Relaxed structures: AlIn3N2PAs

A uniaxial stress strained AlIn3N2PAs along [001]. Positive strain is tensile. Indices refer to the conventional cell of the ordered crystal (P1). The atoms and the rest of the lattice relaxed, so that the only stress is the imposed one.

AlIn3N2PAs (P1), relaxed in HSE06:
8
Lattice="4.0465 -1.01 4.8217 4.2928 4.9108 0.0555 -6.3653 -0.0059 -0.001" pbc="T T T"
In -2.303 0.439 0.904
N 1.145 3.345 1.361
In -0.967 3.62 1.94
N 4.005 2.002 2.459
Al 2.188 2.477 2.685
P 0.988 0.595 3.573
In 5.011 1.253 4.273
As 1.998 3.798 4.748

AlIn3N2PAs (P1), relaxed in r2SCAN+D3(BJ)-ATM:
8
Lattice="4.0506 -1.0023 4.8204 4.2978 4.9047 0.0615 -6.3659 -0.0118 -0.0072" pbc="T T T"
In -2.3 0.437 0.897
N 1.154 3.337 1.366
In -0.961 3.613 1.938
N 4.003 2.005 2.46
Al 2.191 2.474 2.692
P 0.992 0.597 3.568
In 5.017 1.258 4.273
As 2.009 3.793 4.746

AlIn3N2PAs (P1), -1% uniaxial strain along [001], relaxed in HSE06:
8
Lattice="3.9964 -1.031 4.8228 4.2373 4.9178 0.0377 -6.3015 0.0101 0.0149" pbc="T T T"
In -2.284 0.445 0.911
N 1.122 3.353 1.355
In -0.977 3.637 1.945
N 3.957 1.992 2.448
Al 2.149 2.476 2.681
P 0.972 0.588 3.578
In 4.943 1.242 4.269
As 1.963 3.798 4.744

AlIn3N2PAs (P1), -1% uniaxial strain along [001], relaxed in PBEsol:
8
Lattice="3.9929 -1.0363 4.8177 4.229 4.9069 0.0338 -6.2969 0.0168 0.017" pbc="T T T"
In -2.282 0.447 0.909
N 1.117 3.349 1.35
In -0.978 3.634 1.945
N 3.952 1.983 2.443
Al 2.143 2.468 2.675
P 0.97 0.587 3.579
In 4.935 1.233 4.261
As 1.954 3.785 4.737

AlIn3N2PAs (P1), -1% uniaxial strain along [001], relaxed in r2SCAN:
8
Lattice="4.014 -1.0258 4.8353 4.2555 4.9267 0.0454 -6.3215 0.0041 0.0071" pbc="T T T"
In -2.287 0.444 0.906
N 1.136 3.355 1.365
In -0.974 3.641 1.947
N 3.967 2.001 2.458
Al 2.16 2.482 2.695
P 0.979 0.593 3.583
In 4.965 1.249 4.282
As 1.981 3.806 4.755

AlIn3N2PAs (P1), -1% uniaxial strain along [001], relaxed in r2SCAN+D3(BJ)-ATM:
8
Lattice="4.0004 -1.0238 4.8213 4.2419 4.912 0.0435 -6.3021 0.0048 0.009" pbc="T T T"
In -2.281 0.443 0.904
N 1.131 3.345 1.36
In -0.972 3.63 1.943
N 3.955 1.994 2.449
Al 2.151 2.473 2.688
P 0.975 0.591 3.573
In 4.948 1.246 4.269
As 1.974 3.793 4.741

AlIn3N2PAs (P1), -2% uniaxial strain along [001], relaxed in HSE06:
8
Lattice="3.9448 -1.0534 4.8235 4.1807 4.925 0.0181 -6.2378 0.0267 0.0321" pbc="T T T"
In -2.265 0.45 0.919
N 1.099 3.361 1.349
In -0.988 3.654 1.949
N 3.907 1.981 2.437
Al 2.108 2.474 2.677
P 0.954 0.581 3.583
In 4.872 1.229 4.264
As 1.926 3.798 4.739

AlIn3N2PAs (P1), -2% uniaxial strain along [001], relaxed in PBEsol:
8
Lattice="3.9402 -1.0607 4.8179 4.1712 4.9141 0.0119 -6.2332 0.0348 0.0362" pbc="T T T"
In -2.263 0.453 0.918
N 1.092 3.357 1.343
In -0.992 3.651 1.949
N 3.901 1.971 2.43
Al 2.101 2.465 2.67
P 0.951 0.579 3.584
In 4.862 1.219 4.255
As 1.915 3.785 4.731

AlIn3N2PAs (P1), -2% uniaxial strain along [001], relaxed in r2SCAN:
8
Lattice="3.9623 -1.0486 4.8359 4.1986 4.934 0.0255 -6.2575 0.021 0.0246" pbc="T T T"
In -2.269 0.45 0.914
N 1.112 3.363 1.358
In -0.986 3.658 1.951
N 3.918 1.99 2.446
Al 2.119 2.48 2.691
P 0.962 0.586 3.588
In 4.895 1.236 4.276
As 1.944 3.806 4.75

AlIn3N2PAs (P1), -2% uniaxial strain along [001], relaxed in r2SCAN+D3(BJ)-ATM:
8
Lattice="3.9486 -1.047 4.8217 4.1848 4.9193 0.0233 -6.2383 0.022 0.0267" pbc="T T T"
In -2.262 0.449 0.912
N 1.108 3.354 1.353
In -0.984 3.648 1.947
N 3.905 1.982 2.437
Al 2.11 2.472 2.683
P 0.957 0.584 3.578
In 4.877 1.232 4.264
As 1.936 3.793 4.735

AlIn3N2PAs (P1), -3% uniaxial strain along [001], relaxed in HSE06:
8
Lattice="3.8918 -1.0777 4.8233 4.1231 4.932 -0.0041 -6.174 0.0445 0.0514" pbc="T T T"
In -2.247 0.456 0.928
N 1.075 3.369 1.341
In -1.001 3.671 1.953
N 3.857 1.969 2.423
Al 2.066 2.472 2.671
P 0.935 0.574 3.588
In 4.8 1.214 4.257
As 1.887 3.797 4.732

AlIn3N2PAs (P1), -3% uniaxial strain along [001], relaxed in PBEsol:
8
Lattice="3.8863 -1.0871 4.8177 4.1126 4.9212 -0.0123 -6.1696 0.0537 0.0568" pbc="T T T"
In -2.245 0.458 0.927
N 1.067 3.365 1.334
In -1.006 3.669 1.952
N 3.849 1.958 2.415
Al 2.057 2.462 2.663
P 0.931 0.57 3.59
In 4.789 1.203 4.247
As 1.874 3.783 4.723

AlIn3N2PAs (P1), -3% uniaxial strain along [001], relaxed in r2SCAN:
8
Lattice="3.9091 -1.0733 4.8358 4.1406 4.9412 0.0032 -6.1935 0.039 0.0439" pbc="T T T"
In -2.251 0.456 0.922
N 1.088 3.371 1.351
In -0.999 3.676 1.955
N 3.867 1.978 2.433
Al 2.076 2.477 2.685
P 0.942 0.579 3.593
In 4.822 1.221 4.27
As 1.904 3.805 4.743

AlIn3N2PAs (P1), -3% uniaxial strain along [001], relaxed in r2SCAN+D3(BJ)-ATM:
8
Lattice="3.8953 -1.0722 4.8214 4.1267 4.9265 0.0004 -6.1745 0.0404 0.0465" pbc="T T T"
In -2.244 0.455 0.92
N 1.083 3.362 1.345
In -0.997 3.666 1.951
N 3.854 1.97 2.423
Al 2.068 2.469 2.677
P 0.938 0.577 3.583
In 4.804 1.216 4.256
As 1.896 3.792 4.729

AlIn3N2PAs (P1), -3% uniaxial strain along [001], other dimensions held, relaxed in HSE06:
8
Lattice="3.925 -1.0102 4.8217 4.164 4.9107 0.0554 -6.1743 -0.0057 -0.0009" pbc="T T T"
In -2.236 0.438 0.908
N 1.114 3.347 1.356
In -0.957 3.631 1.955
N 3.897 1.989 2.449
Al 2.11 2.474 2.684
P 0.97 0.593 3.576
In 4.842 1.266 4.282
As 1.964 3.792 4.733

AlIn3N2PAs (P1), -3% uniaxial strain along [001], other dimensions held, relaxed in PBEsol:
8
Lattice="3.9222 -1.0144 4.8165 4.1563 4.8994 0.0525 -6.1697 0.0002 0.0002" pbc="T T T"
In -2.232 0.439 0.905
N 1.109 3.342 1.351
In -0.959 3.629 1.956
N 3.893 1.98 2.444
Al 2.104 2.465 2.678
P 0.969 0.591 3.578
In 4.833 1.259 4.276
As 1.958 3.778 4.725

AlIn3N2PAs (P1), -3% uniaxial strain along [001], other dimensions held, relaxed in r2SCAN:
8
Lattice="3.9421 -1.0051 4.8341 4.1821 4.9193 0.0626 -6.1938 -0.0117 -0.0082" pbc="T T T"
In -2.239 0.437 0.902
N 1.127 3.348 1.366
In -0.954 3.635 1.957
N 3.908 1.998 2.458
Al 2.12 2.479 2.698
P 0.977 0.598 3.581
In 4.864 1.273 4.295
As 1.982 3.798 4.744

AlIn3N2PAs (P1), -3% uniaxial strain along [001], other dimensions held, relaxed in r2SCAN+D3(BJ)-ATM:
8
Lattice="3.9291 -1.0026 4.8202 4.169 4.9045 0.0613 -6.1748 -0.0114 -0.0069" pbc="T T T"
In -2.232 0.436 0.9
N 1.123 3.339 1.361
In -0.952 3.625 1.954
N 3.896 1.991 2.45
Al 2.113 2.471 2.691
P 0.973 0.596 3.571
In 4.846 1.27 4.283
As 1.976 3.786 4.73
